Relaxed structures: Pd6Au2Ag

One point defect at a time was put into Pd6Au2Ag: Ag vacancy; Au vacancy. The perfect cell has 36 atoms. Its lattice was held, and the atoms relaxed.

A neutral Ag vacancy in Pd6Au2Ag (C2/m), 36-atom cell, relaxed in r2SCAN:
{"group": "C2/m", "cell": {"a": 16.925, "b": 7.869, "c": 8.948, "beta": 108.36}, "sites": [["Ag", "2b", 0, 0.5, 0], ["Ag", "4h", 0, 0.25, 0.5], ["Au", "4i", 0.1122, 0.5, 0.6684], ["Au", "4i", 0.1128, 0, 0.6663], ["Au", "8j", 0.1094, 0.2433, 0.1629], ["Pd", "4i", 0.0547, 0, 0.3281], ["Pd", "4i", 0.0559, 0.5, 0.3307], ["Pd", "4i", 0.1666, 0, 0.997], ["Pd", "4i", 0.1672, 0.5, 0.9986], ["Pd", "4i", 0.2216, 0.5, 0.3328], ["Pd", "4i", 0.2223, 0, 0.3339], ["Pd", "8j", 0.0559, 0.2449, 0.8353], ["Pd", "8j", 0.1676, 0.25, 0.4967], ["Pd", "8j", 0.2237, 0.2501, 0.8347]]}

A neutral Ag vacancy in Pd6Au2Ag (C2/m), 36-atom cell, relaxed in PBEsol:
{"group": "C2/m", "cell": {"a": 16.732, "b": 7.836, "c": 8.838, "beta": 108.4}, "sites": [["Ag", "2b", 0, 0.5, 0], ["Ag", "4h", 0, 0.2498, 0.5], ["Au", "4i", 0.1119, 0.5, 0.6685], ["Au", "4i", 0.1125, 0, 0.6667], ["Au", "8j", 0.1094, 0.2438, 0.1634], ["Pd", "4i", 0.0549, 0, 0.3281], ["Pd", "4i", 0.0561, 0.5, 0.3311], ["Pd", "4i", 0.1666, 0, 0.9979], ["Pd", "4i", 0.1674, 0.5, 0.9993], ["Pd", "4i", 0.2218, 0.5, 0.3332], ["Pd", "4i", 0.2223, 0, 0.3341], ["Pd", "8j", 0.056, 0.2452, 0.8355], ["Pd", "8j", 0.1677, 0.2499, 0.4974], ["Pd", "8j", 0.2235, 0.2501, 0.8349]]}

A neutral Au vacancy in Pd6Au2Ag (C2/m), 36-atom cell, relaxed in r2SCAN:
35
Lattice="0 -7.8694 0 8.9484 0 0.0063 -2.6708 -3.9347 8.0299" pbc="T T T"
Ag 8.936 -3.935 0.012
Pd 2.681 -7.869 0.901
Pd 7.136 -5.901 0.892
Pd 2.653 -3.935 0.912
Pd 7.136 -1.968 0.892
Au 5.363 -7.869 1.776
Au 0.89 -5.911 1.83
Au 5.368 -3.935 1.787
Au 0.89 -1.958 1.83
Pd 8.036 -7.869 2.717
Pd 3.562 -5.904 2.692
Pd 8.044 -3.935 2.714
Pd 3.562 -1.965 2.692
Pd 1.792 -7.869 3.649
Pd 6.296 -5.906 3.582
Pd 1.795 -3.935 3.613
Pd 6.296 -1.963 3.582
Pd 4.485 -7.869 4.442
Pd 4.488 -3.935 4.446
Pd 0.031 -9.787 4.509
Pd 0.031 -5.951 4.509
Pd 2.702 -9.81 5.336
Pd 2.702 -5.928 5.336
Pd -1.733 -3.935 5.337
Pd -1.696 -7.869 5.356
Au 5.386 -9.835 6.219
Au 5.386 -5.904 6.219
Au 0.899 -3.935 6.246
Pd -0.862 -9.794 7.129
Pd 3.582 -7.869 7.087
Pd -0.862 -5.944 7.129
Pd 3.578 -3.935 7.11
Ag 1.77 -9.766 7.972
Ag 1.77 -5.973 7.972
Ag -2.667 -3.935 8.025

A neutral Au vacancy in Pd6Au2Ag (C2/m), 36-atom cell, relaxed in PBEsol:
35
Lattice="0 -7.8359 0 8.8383 0 0.0019 -2.6418 -3.918 7.9377" pbc="T T T"
Ag 8.826 -3.918 0.006
Pd 2.649 -7.836 0.891
Pd 7.051 -5.875 0.883
Pd 2.626 -3.918 0.896
Pd 7.051 -1.961 0.883
Au 5.301 -7.836 1.755
Au 0.883 -5.884 1.8
Au 5.304 -3.918 1.765
Au 0.883 -1.952 1.8
Pd 7.944 -7.836 2.68
Pd 3.523 -5.879 2.662
Pd -0.889 -3.918 2.678
Pd 3.523 -1.957 2.662
Pd 6.218 -5.882 3.539
Pd 6.218 -1.954 3.539
Pd 1.769 -7.836 3.6
Pd 1.775 -3.918 3.565
Pd 4.423 -7.836 4.392
Pd 4.427 -3.918 4.396
Pd 0.024 -9.749 4.451
Pd 0.024 -5.923 4.451
Pd 2.66 -9.769 5.273
Pd -1.684 -7.836 5.293
Pd 2.66 -5.902 5.273
Pd -1.723 -3.918 5.275
Au 5.312 -9.791 6.149
Au 5.312 -5.881 6.149
Au 0.881 -3.918 6.172
Pd -0.856 -9.753 7.041
Pd 3.527 -7.836 7.005
Pd -0.856 -5.919 7.041
Pd 3.53 -3.918 7.028
Ag 1.747 -9.731 7.884
Ag 1.747 -5.94 7.884
Ag -2.638 -3.918 7.932
